Relaxed structures: In2GaTe4

Sheets with different numbers of (0001) layers were taken from layered In2GaTe4, stacked as in the bulk. Each sheet stands free in vacuum, and its atoms and in-plane lattice relaxed.

In2GaTe4 (P3m1), relaxed in LDA (SIESTA):
{"group": "P3m1", "cell": {"a": 4.301, "c": 14.189}, "sites": [["Ga", "1b", "1/3", "2/3", 0.6919], ["In", "1a", 0, 0, 0.3082], ["In", "1c", "2/3", "1/3", 0.994], ["Te", "1a", 0, 0, 0.1104], ["Te", "1a", 0, 0, 0.6121], ["Te", "1b", "1/3", "2/3", 0.405], ["Te", "1b", "1/3", "2/3", 0.8784]]}

A sheet of In2GaTe4 (P3m1), 1 layer, unstable to distortion according to a learned potential, relaxed in PBE+D3(BJ) (GPAW):
7
Lattice="4.3368 0 0 -2.1684 3.7558 0 0 0 24.2873" pbc="T T F"
Te 0 0 6.542
Ga 2.168 1.252 7.64
Te 2.168 1.252 10.275
In 0 2.504 11.934
Te 0 0 13.622
In 0 0 16.397
Te 2.168 1.252 17.754

A sheet of In2GaTe4 (P3m1), 1 layer, unstable to distortion according to a learned potential, relaxed in LDA (SIESTA):
7
Lattice="4.3046 0 0 -2.1523 3.7279 0 0 0 24.2873" pbc="T T F"
Te 0 0 6.576
Ga 2.152 1.243 7.67
Te 2.152 1.243 10.294
In 0 2.485 11.935
Te 0 0 13.597
In 0 0 16.37
Te 2.152 1.243 17.722

A sheet of In2GaTe4 (P3m1), 2 layers, relaxed in PBE+D3(BJ) (GPAW):
14
Lattice="4.3241 0 0 -2.162 3.7448 0 0 0 38.5931" pbc="T T F"
Te 0 0 6.525
Ga 2.162 1.248 7.636
Te 2.162 1.248 10.263
In 0 2.497 11.941
Te 0 0 13.613
In 0 0 16.421
Te 2.162 1.248 17.796
Te 0 0 20.796
Ga 2.162 1.248 21.925
Te 2.162 1.248 24.582
In 0 2.497 26.239
Te 0 0 27.942
In 0 0 30.711
Te 2.162 1.248 32.077

A sheet of In2GaTe4 (P3m1), 2 layers, relaxed in LDA (SIESTA):
14
Lattice="4.3008 0 0 -2.1504 3.7246 0 0 0 38.5931" pbc="T T F"
Te 0 0 6.634
Ga 2.15 1.242 7.733
Te 2.15 1.242 10.349
In 0 2.483 12.005
Te 0 0 13.647
In 0 0 16.462
Te 2.15 1.242 17.838
Te 0 0 20.757
Ga 2.15 1.242 21.889
Te 2.15 1.242 24.543
In 0 2.483 26.175
Te 0 0 27.851
In 0 0 30.616
Te 2.15 1.242 31.969
